Orthorhombic MoCr2Pb6 from first principles

MoCr2Pb6 was derived from MoCr2Si6 (C222; itself made from CrSi2 by substitution) by replacing Si by Pb.

How was it computed?
We optimised the atoms and lattice with plane-wave PBE in our DFT code, keeping the symmetry. We then ran r2SCAN (VASP) on the result. For comparison we relaxed it with the machine-learned potential PET-OMat-S.

Computing times, on virtual CPUs of a shared Intel Xeon (Granite Rapids) server
Method | k-points | One run
PBE (our DFT code) | 7×7×4 | 2 min on 6 CPUs
r2SCAN (VASP) | 7×7×4 | not given
PET-OMat-S | n/a | under 1 s on 1 CPU
One run is the wall time to compute the 9-atom cell from scratch, at fixed geometry with those k-points, plus any analysis of its bands, orbitals and charges, which differs between methods.

A machine-learned potential finds that this structure, once disturbed, distorts and gains at least 138 meV per atom. The density of states is a broadened average over interpolated bands, and can be 20% or more from the value at the Fermi level itself. Bulk MoCr2Pb6 was computed with parallel spins. At its relaxed geometry under PBE, the lower of two antiparallel starts ends about 40 meV per magnetic atom lower, so the moment, gap and stability given are not the ground state's.

What does the calculation predict?
Formation energy (eV/atom): PET-OMat-S gives 0.628
Spin moment per atom (μB): r2SCAN gives 1.00
Volume per atom (Å³): PET-OMat-S gives 24.74
Density of states at E_F (states/eV per atom): r2SCAN gives 0.74

Local-orbital PBE in the program CP2K has no result, as it failed a test of convergence. The hybrid HSE03 in our DFT code has no result, as its electronic state failed the program's own checks.

What is known of its stability?
At 0 K, PET-OMat-S finds it unstable, with imaginary vibration at the zone centre (down to 43i cm⁻¹). In PBE it is unstable against its elements.

Where are the atoms?
{"space_group": "C222 (No. 21)", "abc_angstrom": [5.729, 9.697, 8.095], "angles": [90, 90, 90], "sites": [["Pb", "8l", 0.2593, 0.0834, 0.1727], ["Pb", "4h", 0, 0.1728, 0.5], ["Cr", "4k", 0.25, 0.75, 0.1782], ["Mo", "2c", 0, 0.5, 0.5]]}